Relaxed structures: Sn5S2Se2Te

Biaxial strain was applied to Sn5S2Se2Te in the (010) plane. Positive strain is tensile. Indices refer to the conventional cell of the ordered crystal (Imm2). The atoms and the rest of the lattice relaxed, so that the only stress is the imposed one.

Sn5S2Se2Te (Imm2), unstable to distortion according to a learned potential, relaxed in PBEsol (VASP):
{"group": "Imm2", "cell": {"a": 4.19, "b": 5.962, "c": 20.99}, "sites": [["S", "2b", 0, 0.5, 0.4074], ["S", "2b", 0, 0.5, 0.5994], ["Se", "2b", 0, 0.5, 0.7984], ["Se", "2b", 0, 0.5, 0.9975], ["Sn", "2a", 0, 0, 0.1916], ["Sn", "2a", 0, 0, 0.3961], ["Sn", "2a", 0, 0, 0.5937], ["Sn", "2a", 0, 0, 0.8119], ["Sn", "2a", 0, 0, 0.9998], ["Te", "2b", 0, 0.5, 0.2041]]}

Sn5S2Se2Te (Imm2), -1.5% biaxial strain in the (010) plane, relaxed in PBEsol (VASP):
{"group": "Imm2", "cell": {"a": 4.127, "b": 5.977, "c": 20.677}, "sites": [["S", "2b", 0, 0.5, 0.4067], ["S", "2b", 0, 0.5, 0.5982], ["Se", "2b", 0, 0.5, 0.7968], ["Se", "2b", 0, 0.5, 0.9961], ["Sn", "2a", 0, 0, 0.0015], ["Sn", "2a", 0, 0, 0.1932], ["Sn", "2a", 0, 0, 0.3966], ["Sn", "2a", 0, 0, 0.5944], ["Sn", "2a", 0, 0, 0.8132], ["Te", "2b", 0, 0.5, 0.2034]]}

Sn5S2Se2Te (Imm2), -0.75% biaxial strain in the (010) plane, relaxed in PBEsol (VASP):
{"group": "Imm2", "cell": {"a": 4.158, "b": 5.97, "c": 20.834}, "sites": [["S", "2b", 0, 0.5, 0.4067], ["S", "2b", 0, 0.5, 0.5984], ["Se", "2b", 0, 0.5, 0.7973], ["Se", "2b", 0, 0.5, 0.9964], ["Sn", "2a", 0, 0, 0.0011], ["Sn", "2a", 0, 0, 0.1929], ["Sn", "2a", 0, 0, 0.3966], ["Sn", "2a", 0, 0, 0.5943], ["Sn", "2a", 0, 0, 0.8128], ["Te", "2b", 0, 0.5, 0.2035]]}

Sn5S2Se2Te (Imm2), +0.75% biaxial strain in the (010) plane, relaxed in PBEsol (VASP):
{"group": "Imm2", "cell": {"a": 4.221, "b": 5.956, "c": 21.149}, "sites": [["S", "2b", 0, 0.5, 0.4084], ["S", "2b", 0, 0.5, 0.6007], ["Se", "2b", 0, 0.5, 0.8002], ["Se", "2b", 0, 0.5, 0.9991], ["Sn", "2a", 0, 0, 0.1897], ["Sn", "2a", 0, 0, 0.3954], ["Sn", "2a", 0, 0, 0.593], ["Sn", "2a", 0, 0, 0.8105], ["Sn", "2a", 0, 0, 0.9979], ["Te", "2b", 0, 0.5, 0.2051]]}

Sn5S2Se2Te (Imm2), +1.5% biaxial strain in the (010) plane, relaxed in PBEsol (VASP):
{"group": "Imm2", "cell": {"a": 4.253, "b": 5.951, "c": 21.306}, "sites": [["S", "2b", 0, 0.5, 0.4092], ["S", "2b", 0, 0.5, 0.6017], ["Se", "2b", 0, 0.5, 0.0005], ["Se", "2b", 0, 0.5, 0.8018], ["Sn", "2a", 0, 0, 0.1879], ["Sn", "2a", 0, 0, 0.3948], ["Sn", "2a", 0, 0, 0.5925], ["Sn", "2a", 0, 0, 0.8094], ["Sn", "2a", 0, 0, 0.9961], ["Te", "2b", 0, 0.5, 0.206]]}

Sn5S2Se2Te (Imm2), +1.5% biaxial strain in the (010) plane, other dimensions held, relaxed in PBEsol (VASP):
{"group": "Imm2", "cell": {"a": 4.253, "b": 5.961, "c": 21.306}, "sites": [["S", "2b", 0, 0.5, 0.4092], ["S", "2b", 0, 0.5, 0.6017], ["Se", "2b", 0, 0.5, 0.0005], ["Se", "2b", 0, 0.5, 0.8019], ["Sn", "2a", 0, 0, 0.1879], ["Sn", "2a", 0, 0, 0.3948], ["Sn", "2a", 0, 0, 0.5924], ["Sn", "2a", 0, 0, 0.8094], ["Sn", "2a", 0, 0, 0.9961], ["Te", "2b", 0, 0.5, 0.206]]}
